Relaxed structures: C2H6Hg

Shear strain was applied to C2H6Hg between [001] and [010]. The strain is the decrease of the right angle between them, in hundredths of a radian. Indices refer to the conventional cell of the ordered crystal (P21/c). Only the atoms relaxed in the strained cells.

C2H6Hg (P21/c), relaxed in HSE06+D3 (VASP):
{"group": "P2_1/c", "cell": {"a": 4.039, "b": 7.866, "c": 7.309, "beta": 119.3}, "sites": [["C", "4e", 0.3429, 0.6662, 0.7467], ["H", "4e", 0.2282, 0.7051, 0.206], ["H", "4e", 0.3529, 0.6287, 0.893], ["H", "4e", 0.3684, 0.1663, 0.7293], ["Hg", "2a", 0, 0, 0]]}

C2H6Hg (P21/c), relaxed in r2SCAN+D3(BJ)-ATM (our DFT code):
{"group": "P2_1/c", "cell": {"a": 3.87, "b": 7.507, "c": 7.517, "beta": 116.89}, "sites": [["C", "4e", 0.3262, 0.6791, 0.7307], ["H", "4e", 0.1951, 0.6887, 0.1936], ["H", "4e", 0.3381, 0.6361, 0.872], ["H", "4e", 0.3793, 0.1869, 0.7524], ["Hg", "2a", 0, 0, 0]]}

C2H6Hg (P21/c), +1.12% shear strain between [001] and [010], relaxed in HSE06+D3 (VASP):
{"group": "P-1", "cell": {"a": 4.052, "b": 6.356, "c": 7.886, "alpha": 90.54, "beta": 90.3, "gamma": 94.18}, "sites": [["C", "2i", 0.1049, 0.7527, 0.8339], ["C", "2i", 0.402, 0.7467, 0.3349], ["H", "2i", 0.0283, 0.3955, 0.1305], ["H", "2i", 0.0324, 0.7925, 0.7052], ["H", "2i", 0.1385, 0.7719, 0.3358], ["H", "2i", 0.3695, 0.7311, 0.8356], ["H", "2i", 0.4599, 0.1062, 0.628], ["H", "2i", 0.472, 0.7043, 0.2062], ["Hg", "1a", 0, 0, 0], ["Hg", "1h", 0.5, 0.5, 0.5]]}

C2H6Hg (P21/c), +1.12% shear strain between [001] and [010], relaxed in rVV10 (our DFT code):
{"group": "P-1", "cell": {"a": 3.853, "b": 6.427, "c": 7.808, "alpha": 90.54, "beta": 90.3, "gamma": 94.22}, "sites": [["C", "2i", 0.074, 0.7395, 0.8356], ["C", "2i", 0.4321, 0.7589, 0.3363], ["H", "2i", 0.0113, 0.2228, 0.2942], ["H", "2i", 0.0767, 0.401, 0.1202], ["H", "2i", 0.1562, 0.7901, 0.332], ["H", "2i", 0.3506, 0.7101, 0.8331], ["H", "2i", 0.4151, 0.1008, 0.6176], ["H", "2i", 0.4826, 0.2812, 0.7931], ["Hg", "1a", 0, 0, 0], ["Hg", "1h", 0.5, 0.5, 0.5]]}

C2H6Hg (P21/c), +1.12% shear strain between [001] and [010], relaxed in r2SCAN+D3(BJ) (our DFT code):
{"group": "P-1", "cell": {"a": 3.855, "b": 6.6, "c": 7.539, "alpha": 90.55, "beta": 90.3, "gamma": 94.17}, "sites": [["C", "2i", 0.0986, 0.763, 0.823], ["C", "2i", 0.4072, 0.7363, 0.3243], ["H", "2i", 0.0068, 0.7997, 0.6907], ["H", "2i", 0.0327, 0.3805, 0.1353], ["H", "2i", 0.129, 0.7556, 0.3175], ["H", "2i", 0.3774, 0.7459, 0.8174], ["H", "2i", 0.4582, 0.1207, 0.6321], ["H", "2i", 0.4976, 0.6974, 0.1921], ["Hg", "1a", 0, 0, 0], ["Hg", "1h", 0.5, 0.5, 0.5]]}

C2H6Hg (P21/c), +1.12% shear strain between [001] and [010], relaxed in r2SCAN+D3(BJ)-ATM (our DFT code):
{"group": "P-1", "cell": {"a": 3.869, "b": 6.632, "c": 7.593, "alpha": 90.55, "beta": 90.3, "gamma": 93.75}, "sites": [["C", "2i", 0.0972, 0.7648, 0.8228], ["C", "2i", 0.4068, 0.7338, 0.3238], ["H", "2i", 0.0045, 0.8023, 0.6918], ["H", "2i", 0.0328, 0.3777, 0.1361], ["H", "2i", 0.1295, 0.753, 0.3159], ["H", "2i", 0.3749, 0.7469, 0.8164], ["H", "2i", 0.4612, 0.1237, 0.6332], ["H", "2i", 0.4992, 0.6944, 0.193], ["Hg", "1a", 0, 0, 0], ["Hg", "1h", 0.5, 0.5, 0.5]]}

C2H6Hg (P21/c), +2.25% shear strain between [001] and [010], relaxed in HSE06+D3 (VASP):
{"group": "P-1", "cell": {"a": 4.052, "b": 6.356, "c": 7.886, "alpha": 91.09, "beta": 90.6, "gamma": 94.18}, "sites": [["C", "2i", 0.1063, 0.7518, 0.8335], ["C", "2i", 0.4056, 0.7467, 0.3357], ["H", "2i", 0.0256, 0.3964, 0.1315], ["H", "2i", 0.033, 0.7904, 0.7048], ["H", "2i", 0.1428, 0.7739, 0.3365], ["H", "2i", 0.3712, 0.7311, 0.8357], ["H", "2i", 0.4534, 0.1069, 0.6265], ["H", "2i", 0.474, 0.7029, 0.2068], ["Hg", "1a", 0, 0, 0], ["Hg", "1h", 0.5, 0.5, 0.5]]}

C2H6Hg (P21/c), +2.25% shear strain between [001] and [010], relaxed in rVV10 (our DFT code):
{"group": "P-1", "cell": {"a": 3.853, "b": 6.428, "c": 7.809, "alpha": 91.09, "beta": 90.6, "gamma": 94.21}, "sites": [["C", "2i", 0.0781, 0.7386, 0.8354], ["C", "2i", 0.4341, 0.7582, 0.3368], ["H", "2i", 0.0069, 0.2251, 0.2946], ["H", "2i", 0.0714, 0.4021, 0.1213], ["H", "2i", 0.1586, 0.7902, 0.332], ["H", "2i", 0.3552, 0.7103, 0.8341], ["H", "2i", 0.4118, 0.1016, 0.6162], ["H", "2i", 0.4812, 0.283, 0.7925], ["Hg", "1a", 0, 0, 0], ["Hg", "1h", 0.5, 0.5, 0.5]]}

C2H6Hg (P21/c), +2.25% shear strain between [001] and [010], relaxed in r2SCAN+D3(BJ) (our DFT code):
{"group": "P-1", "cell": {"a": 3.855, "b": 6.6, "c": 7.539, "alpha": 91.1, "beta": 90.6, "gamma": 94.17}, "sites": [["C", "2i", 0.1012, 0.7624, 0.8226], ["C", "2i", 0.411, 0.7361, 0.3251], ["H", "2i", 0.009, 0.798, 0.6901], ["H", "2i", 0.0286, 0.3812, 0.1367], ["H", "2i", 0.1333, 0.7569, 0.3177], ["H", "2i", 0.3803, 0.7463, 0.8176], ["H", "2i", 0.4522, 0.1213, 0.6303], ["H", "2i", 0.4993, 0.3038, 0.807], ["Hg", "1a", 0, 0, 0], ["Hg", "1h", 0.5, 0.5, 0.5]]}

C2H6Hg (P21/c), +2.25% shear strain between [001] and [010], relaxed in r2SCAN+D3(BJ)-ATM (our DFT code):
{"group": "P-1", "cell": {"a": 3.869, "b": 6.633, "c": 7.594, "alpha": 91.1, "beta": 90.61, "gamma": 93.75}, "sites": [["C", "2i", 0.1009, 0.7654, 0.8213], ["C", "2i", 0.4101, 0.7329, 0.324], ["H", "2i", 0.0068, 0.8021, 0.6905], ["H", "2i", 0.0263, 0.3778, 0.1388], ["H", "2i", 0.1333, 0.7536, 0.3156], ["H", "2i", 0.379, 0.7492, 0.8152], ["H", "2i", 0.4558, 0.1248, 0.6324], ["H", "2i", 0.4986, 0.308, 0.8067], ["Hg", "1a", 0, 0, 0], ["Hg", "1h", 0.5, 0.5, 0.5]]}

C2H6Hg (P21/c), +3.38% shear strain between [001] and [010], relaxed in HSE06+D3 (VASP):
{"group": "P-1", "cell": {"a": 4.052, "b": 6.357, "c": 7.887, "alpha": 91.64, "beta": 90.91, "gamma": 94.18}, "sites": [["C", "2i", 0.1096, 0.7515, 0.833], ["C", "2i", 0.4093, 0.7463, 0.3361], ["H", "2i", 0.0194, 0.3973, 0.1325], ["H", "2i", 0.0344, 0.7885, 0.7043], ["H", "2i", 0.1469, 0.7747, 0.336], ["H", "2i", 0.3751, 0.7328, 0.8352], ["H", "2i", 0.4482, 0.1077, 0.6248], ["H", "2i", 0.4777, 0.7016, 0.2074], ["Hg", "1a", 0, 0, 0], ["Hg", "1h", 0.5, 0.5, 0.5]]}

C2H6Hg (P21/c), +3.38% shear strain between [001] and [010], relaxed in rVV10 (our DFT code):
{"group": "P-1", "cell": {"a": 3.853, "b": 6.428, "c": 7.809, "alpha": 91.64, "beta": 90.9, "gamma": 94.21}, "sites": [["C", "2i", 0.0814, 0.738, 0.8349], ["C", "2i", 0.4368, 0.7573, 0.3371], ["H", "2i", 0.0034, 0.2267, 0.2953], ["H", "2i", 0.067, 0.4029, 0.1228], ["H", "2i", 0.1616, 0.7902, 0.3316], ["H", "2i", 0.3589, 0.7107, 0.8345], ["H", "2i", 0.4079, 0.1026, 0.6151], ["H", "2i", 0.4788, 0.2852, 0.7921], ["Hg", "1a", 0, 0, 0], ["Hg", "1h", 0.5, 0.5, 0.5]]}

C2H6Hg (P21/c), +3.38% shear strain between [001] and [010], relaxed in r2SCAN+D3(BJ) (our DFT code):
{"group": "P-1", "cell": {"a": 3.855, "b": 6.601, "c": 7.54, "alpha": 91.65, "beta": 90.9, "gamma": 94.17}, "sites": [["C", "2i", 0.1033, 0.7616, 0.8223], ["C", "2i", 0.4159, 0.7363, 0.3262], ["H", "2i", 0.0114, 0.7962, 0.6897], ["H", "2i", 0.0259, 0.3821, 0.138], ["H", "2i", 0.1389, 0.7592, 0.3183], ["H", "2i", 0.3827, 0.746, 0.8184], ["H", "2i", 0.4442, 0.1217, 0.6282], ["H", "2i", 0.4957, 0.3048, 0.806], ["Hg", "1a", 0, 0, 0], ["Hg", "1h", 0.5, 0.5, 0.5]]}

C2H6Hg (P21/c), +3.38% shear strain between [001] and [010], relaxed in r2SCAN+D3(BJ)-ATM (our DFT code):
{"group": "P-1", "cell": {"a": 3.869, "b": 6.633, "c": 7.594, "alpha": 91.65, "beta": 90.91, "gamma": 93.75}, "sites": [["C", "2i", 0.103, 0.7646, 0.8211], ["C", "2i", 0.4145, 0.733, 0.325], ["H", "2i", 0.0085, 0.8001, 0.6901], ["H", "2i", 0.0229, 0.3787, 0.1399], ["H", "2i", 0.1381, 0.7549, 0.3156], ["H", "2i", 0.3814, 0.7492, 0.8157], ["H", "2i", 0.4497, 0.1251, 0.6302], ["H", "2i", 0.4942, 0.3088, 0.8055], ["Hg", "1a", 0, 0, 0], ["Hg", "1h", 0.5, 0.5, 0.5]]}
